Crystal record: Zr4Co2NiZn (R-3m)

Zr4Co2NiZn was built from Sc4Co2NiZn (R-3m) by replacing Sc by Zr.

r2SCAN: meta-GGA DFT (our DFT code), gave the structure
HSE03: hybrid DFT (our DFT code), relaxed for itself
PBEsol: plane-wave DFT (our DFT code), relaxed for itself
SevenNet-l3i5: machine-learned potential, relaxed for itself

Computing times, on virtual CPUs of a shared AMD EPYC server
Method | k-points | One run
r2SCAN (our DFT code) | 10×10×10 | 97 s on 1 CPU
PBEsol (our DFT code) | 10×10×10 | 58 s on 1 CPU
r2SCAN (our DFT code, second run) | 10×10×10 | 73 s on 1 CPU
mBEEF (VASP) | 10×10×10 | not given
HSE03 (our DFT code) | 8×8×8 | 44 s on 12 CPUs
SevenNet-l3i5 | n/a | under 1 s on 1 CPU
One run is the wall time to compute the 8-atom cell from scratch, at fixed geometry with those k-points, plus any analysis of its bands, orbitals and charges, which differs between methods.

A machine-learned potential finds that this structure, once disturbed, distorts and gains at least 77 meV per atom. The properties listed below are for a state with no moment on Co or Ni. HSE03 tends to make a metal's bands too wide and its moments too large, so a GGA is often nearer to measurement. HSE03 is the screened hybrid HSE with about the range that was first printed for it, which is shorter than HSE06's. The density of states is a broadened average over interpolated bands, and can be 20% or more from the value at the Fermi level itself.

The crystal is trigonal (R-3m). Its primitive cell in POSCAR format:
Zr4Co2NiZn
1.0
0 4.5137 0
-3.9089 2.2568 0
1.303 -2.2568 7.5058
Zr Co Ni Zn
4 2 1 1
Direct
0.1209 0.1209 0.3628
0.8791 0.8791 0.6372
0.3723 0.3723 0.117
0.6277 0.6277 0.883
0.2422 0.2422 0.7265
0.7578 0.7578 0.2735
0 0 0
0.5 0.5 0.5

At 0 K, PBEsol finds it unstable, with imaginary vibration at the zone centre (down to 29i cm⁻¹).

Property | r2SCAN | HSE03 | PBEsol | SevenNet-l3i5
Formation energy (eV/atom) | −0.203 | n/a | −0.285 | −0.275
Volume per atom (Å³) | 16.55 | 16.50 | 16.14 | 16.81
Bulk modulus (GPa) | 143 | n/a | 147 | 137
Density of states at E_F (states/eV per atom) | 0.97 | 0.82 | 0.99 | n/a
Shear modulus (GPa) | 19 | n/a | 23 | 21
Debye temperature from elasticity (K) | 211 | n/a | 231 | 220

It has no band gap in r2SCAN, and the states at the Fermi level are mainly Zr d and Co d. It has none in HSE03 either.